Relaxed structures: CsPbCl3

The amount of Al in CsPbCl3 was varied, by putting it in place of one Pb atom in cells of 40 and 20 atoms. In each cell the atoms and the lattice relaxed.

CsPbCl3 (Pnma), relaxed in PBEsol (our DFT code):
{"group": "Pnma", "cell": {"a": 7.998, "b": 11.13, "c": 7.72}, "sites": [["Cl", "4c", 0.0168, 0.75, 0.0746], ["Cl", "8d", 0.2073, 0.5387, 0.7045], ["Cs", "4c", 0.0568, 0.25, 0.4832], ["Pb", "4a", 0, 0, 0]]}

CsPbCl3 (Pnma), relaxed in TM (VASP):
{"group": "Pnma", "cell": {"a": 8.066, "b": 11.272, "c": 7.601}, "sites": [["Cl", "4c", 0.0052, 0.75, 0.061], ["Cl", "8d", 0.1989, 0.5333, 0.693], ["Cs", "4c", 0.0647, 0.25, 0.4777], ["Pb", "4a", 0, 0, 0]]}

CsPbCl3 (Pnma), relaxed in HSE06 (our DFT code):
{"group": "Pnma", "cell": {"a": 8.088, "b": 11.324, "c": 7.885}, "sites": [["Cl", "4c", 0.015, 0.75, 0.0649], ["Cl", "8d", 0.2091, 0.5345, 0.7073], ["Cs", "4c", 0.0482, 0.25, 0.4879], ["Pb", "4a", 0, 0, 0]]}

CsPbCl3 (Pnma), relaxed in LDA (CP2K):
{"group": "Pnma", "cell": {"a": 7.96, "b": 11.002, "c": 7.322}, "sites": [["Cl", "4c", 0.0087, 0.75, 0.0672], ["Cl", "8d", 0.1961, 0.5364, 0.6868], ["Cs", "4c", 0.0726, 0.25, 0.4747], ["Pb", "4a", 0, 0, 0]]}

Al substituting for Pb in CsPbCl3 (Pnma), 12.5% Al, relaxed in PBEsol (our DFT code):
40
Lattice="-7.8076 0.0458 -7.7432 7.8031 -0.0484 -7.7391 0.066 -10.9914 -0.0018" pbc="T T T"
Cl -0.031 -2.443 -15.37
Cl -1.583 -10.89 -13.664
Cl -1.538 -5.699 -13.18
Cs 0.197 -8.371 -11.886
Cs -0.376 -2.683 -11.714
Pb -3.82 -10.954 -11.617
Cl 3.556 -8.295 -11.107
Cl -3.661 -8.213 -11.042
Cl 1.655 -4.933 -10.046
Cl 1.747 -0.608 -9.907
Cl -2.255 -4.869 -9.372
Cl -2.186 -0.576 -9.448
Cl 5.997 -0.102 -9.369
Cl 5.486 -5.349 -9.267
Cl -0.207 -8.264 -8.504
Cs 3.711 -2.719 -7.883
Pb 0.025 -5.512 -7.765
Cs -4.324 -2.668 -7.768
Al -7.736 -10.938 -7.743
Cs 4.38 -8.344 -7.721
Pb 0.01 -0.008 -7.749
Cs -3.649 -8.37 -7.597
Cl 0.266 -2.753 -7.031
Cl 2.326 -6.091 -6.166
Cl -5.422 -5.707 -6.241
Cl -5.915 -10.89 -6.088
Cl 2.236 -10.42 -6.001
Cl -1.63 -10.454 -5.554
Cl -1.619 -6.154 -5.516
Cl -3.457 -2.725 -4.395
Cl 3.684 -2.745 -4.433
Pb -3.859 -5.486 -3.894
Pb 3.922 -5.507 -3.88
Pb -3.9 0.009 -3.876
Cs 0.429 -8.303 -3.755
Cs -0.084 -2.5 -3.653
Cl 1.553 -5.237 -2.36
Cl 1.669 -0.077 -1.786
Cl 0.1 -8.541 -0.103
Pb 0.034 -5.483 -0.016

Al substituting for Pb in CsPbCl3 (Pnma), 12.5% Al, relaxed in TM (VASP):
40
Lattice="-7.7889 0.0926 -7.7985 7.788 -0.1023 -7.7979 0.1366 -11.0144 -0.0069" pbc="T T T"
Cl -1.539 -10.935 -13.847
Cl -1.51 -5.713 -13.3
Cs 0.237 -8.405 -11.961
Cs -0.326 -2.675 -11.856
Pb -3.74 -10.964 -11.694
Cl 3.642 -8.341 -11.174
Cl -3.494 -8.217 -11.158
Cl 1.672 -4.969 -10.143
Cl 1.749 -0.594 -9.972
Cl -2.154 -0.578 -9.538
Cl 6.02 -0.1 -9.472
Cl 5.524 -5.358 -9.351
Cl -2.218 -4.873 -9.444
Cl -0.141 -8.284 -8.557
Cl -7.588 -8.491 -7.879
Cs 3.79 -2.687 -7.933
Al -7.649 -10.919 -7.802
Cs 4.429 -8.384 -7.757
Pb 0.065 -5.523 -7.825
Cs -4.311 -2.663 -7.842
Pb 0.018 -0.011 -7.802
Cs -3.629 -8.4 -7.678
Cl 7.719 -2.514 -7.733
Cl 0.29 -2.759 -7.084
Cl -5.38 -5.728 -6.267
Cl 2.354 -6.132 -6.206
Cl -5.892 -10.921 -6.131
Cl 2.277 -10.458 -6.003
Cl -1.567 -10.473 -5.618
Cl -1.558 -6.142 -5.542
Cl 3.641 -2.786 -4.456
Cl -3.48 -2.701 -4.435
Pb -3.812 -5.474 -3.921
Pb 3.95 -5.55 -3.913
Pb -3.884 0.039 -3.901
Cs 0.45 -8.337 -3.737
Cs -0.068 -2.517 -3.684
Cl 1.604 -5.256 -2.354
Cl 1.687 -0.068 -1.749
Pb 0.073 -5.505 -0.014

Al substituting for Pb in CsPbCl3 (Pnma), 12.5% Al, relaxed in LDA (CP2K):
40
Lattice="-7.6509 0.0823 -7.5791 7.6521 -0.0842 -7.5806 0.117 -10.7531 -0.0014" pbc="T T T"
Al 0.119 -10.747 -15.154
Cl -0.078 -2.394 -15.052
Cl -1.515 -10.634 -13.374
Cl -1.481 -5.606 -12.902
Cs 0.27 -8.183 -11.637
Cs -0.419 -2.62 -11.482
Pb -3.688 -10.703 -11.359
Cl 3.534 -8.132 -10.796
Cl -3.449 -8.017 -10.79
Cl 1.632 -4.804 -9.876
Cl 1.66 -0.595 -9.763
Cl -2.176 -4.688 -9.178
Cl -2.184 -0.591 -9.188
Cl 5.857 -0.107 -9.196
Cl 5.403 -5.191 -9.063
Cl -0.208 -8.087 -8.351
Cs 3.676 -2.593 -7.762
Pb 0.056 -5.393 -7.609
Cs -4.298 -2.647 -7.613
Pb 0.018 -0.007 -7.587
Cs 4.393 -8.146 -7.52
Cs -3.531 -8.268 -7.424
Cl 0.339 -2.694 -6.875
Cl -5.271 -5.66 -6.121
Cl -5.747 -10.641 -5.953
Cl 2.29 -6.03 -6.02
Cl 2.278 -10.177 -5.889
Cl -1.48 -10.215 -5.383
Cl -1.549 -6.064 -5.393
Cl 3.568 -2.708 -4.39
Cl -3.378 -2.645 -4.35
Pb -3.75 -5.353 -3.815
Pb 3.871 -5.403 -3.796
Pb -3.815 0.035 -3.792
Cs 0.524 -8.108 -3.662
Cs -0.094 -2.436 -3.591
Cl 1.547 -5.07 -2.309
Cl 1.654 -0.081 -1.76
Cl 0.183 -8.333 -0.111
Pb 0.061 -5.37 -0.012

Al substituting for Pb in CsPbCl3 (Pnma), 25% Al, spin-polarized, relaxed in PBEsol (our DFT code):
20
Lattice="0.0003 -0.0025 7.5916 7.592 0.0003 0.0004 0.0009 11.0965 -0.0036" pbc="T T T"
Al 0 0 0
Cl 0.007 2.457 0.001
Cs 3.791 2.554 0.004
Pb 0 5.548 -0.002
Cl 2.488 5.559 1.294
Cl 5.884 0.004 1.708
Cl 1.708 11.09 1.703
Cl 6.297 5.541 2.486
Pb 3.796 -0.001 3.796
Cs 0.001 2.553 3.798
Cl 3.776 2.758 3.788
Pb 3.797 5.547 3.794
Cl 3.818 8.336 3.801
Cs 7.592 8.542 3.79
Cl 1.297 5.554 5.102
Cl 5.885 0.004 5.885
Cl 1.709 11.09 5.88
Cl 5.105 5.535 6.294
Cs 3.802 8.54 7.585
Cl 7.586 8.637 7.587

Al substituting for Pb in CsPbCl3 (Pnma), 25% Al, spin-polarized, relaxed in TM (VASP):
20
Lattice="0.0004 -0.0046 7.5978 7.5972 0.0023 0.0004 0.0038 11.1381 -0.0068" pbc="T T T"
Al 0 0 0
Cl 0.003 2.444 0.001
Cs 3.796 2.546 0.001
Pb 0.002 5.569 -0.003
Cl 2.498 5.58 1.288
Cl 5.901 0.003 1.695
Cl 1.697 11.135 1.688
Cl 6.308 5.565 2.493
Pb 3.799 -0.001 3.799
Cs 7.595 2.546 3.802
Cl 3.786 2.768 3.792
Pb 3.801 5.568 3.796
Cl 3.816 8.368 3.799
Cs 0.006 8.59 3.79
Cl 1.293 5.571 5.098
Cl 5.904 0.001 5.903
Cl 1.7 11.133 5.896
Cl 5.103 5.556 6.303
Cs 3.806 8.589 7.59
Cl 7.598 8.692 7.59

Al substituting for Pb in CsPbCl3 (Pnma), 25% Al, spin-polarized, relaxed in r2SCAN (our DFT code):
20
Lattice="-0.0001 -0.0035 7.6929 7.6611 0.0009 -0.0001 0.0017 11.2208 -0.0051" pbc="T T T"
Al 0 0 0
Cl 0.005 2.446 0.001
Cs 3.827 2.585 0.003
Pb 0.001 5.61 -0.003
Cl 2.491 5.62 1.335
Cl 5.958 0.003 1.705
Cl 1.703 11.216 1.701
Cl 6.335 5.604 2.493
Pb 3.83 -0.001 3.846
Cs 7.66 2.577 3.849
Cl 3.816 2.787 3.84
Pb 3.831 5.609 3.844
Cl 3.847 8.431 3.848
Cs 0.003 8.641 3.838
Cl 1.328 5.614 5.194
Cl 5.96 0.002 5.987
Cl 1.705 11.215 5.982
Cl 5.171 5.598 6.353
Cs 3.835 8.633 7.685
Cl 7.658 8.772 7.686

Al substituting for Pb in CsPbCl3 (Pnma), 25% Al, spin-polarized, relaxed in LDA (CP2K):
20
Lattice="-0.0001 -0.0028 7.4295 7.4295 0.0012 -0.0001 0.0021 10.9112 -0.0041" pbc="T T T"
Al 0 0 0
Cl 0.003 2.438 0.001
Cs 3.712 2.498 0.002
Pb 0.001 5.456 -0.002
Cl 2.469 5.463 1.234
Cl 5.749 0.003 1.678
Cl 1.68 10.908 1.676
Cl 6.195 5.452 2.466
Pb 3.715 -0.001 3.715
Cs 7.429 2.497 3.716
Cl 3.702 2.713 3.709
Pb 3.716 5.455 3.713
Cl 3.73 8.197 3.716
Cs 0.003 8.412 3.709
Cl 1.237 5.458 4.96
Cl 5.751 0.002 5.749
Cl 1.683 10.907 5.747
Cl 4.963 5.447 6.191
Cs 3.719 8.412 7.424
Cl 7.428 8.471 7.424
